Relaxed structures: Pd

Films of Pd with (0001) faces were cut to different thicknesses. Each has the bulk's composition, and bare surfaces. The in-plane lattice was held at the bulk's, and all atoms relaxed.

The (0001) surface of Pd (P63/mmc), 6.8 Å film, relaxed in PBE (GPAW):
3
Lattice="2.7654 0 0 -1.3827 2.3949 0 0 0 17.5593" pbc="T T F"
Pd 1.383 0.798 6.475
Pd 0 1.597 8.78
Pd 1.383 0.798 11.084

The (0001) surface of Pd (P63/mmc), 9.1 Å film, relaxed in PBE (GPAW):
4
Lattice="2.7654 0 0 -1.3827 2.3949 0 0 0 19.839" pbc="T T F"
Pd 1.383 0.798 6.453
Pd 0 1.597 8.768
Pd 1.383 0.798 11.071
Pd 0 1.597 13.386

The (0001) surface of Pd (P63/mmc), 11.4 Å film, relaxed in PBE (GPAW):
5
Lattice="2.7654 0 0 -1.3827 2.3949 0 0 0 22.1187" pbc="T T F"
Pd 1.383 0.798 6.428
Pd 0 1.597 8.743
Pd 1.383 0.798 11.059
Pd 0 1.597 13.376
Pd 1.383 0.798 15.691

The (0001) surface of Pd (P63/mmc), 13.7 Å film, relaxed in PBEsol (VASP):
6
Lattice="2.7194 0 0 -1.3597 2.355 0 0 0 24.3984" pbc="T T F"
Pd 1.36 0.785 6.516
Pd 0 1.57 8.787
Pd 1.36 0.785 11.057
Pd 0 1.57 13.342
Pd 1.36 0.785 15.611
Pd 0 1.57 17.883

The (0001) surface of Pd (P63/mmc), 13.7 Å film, relaxed in PBE (GPAW):
6
Lattice="2.7654 0 0 -1.3827 2.3949 0 0 0 24.3984" pbc="T T F"
Pd 1.383 0.798 6.406
Pd 0 1.597 8.722
Pd 1.383 0.798 11.035
Pd 0 1.597 13.364
Pd 1.383 0.798 15.677
Pd 0 1.597 17.992
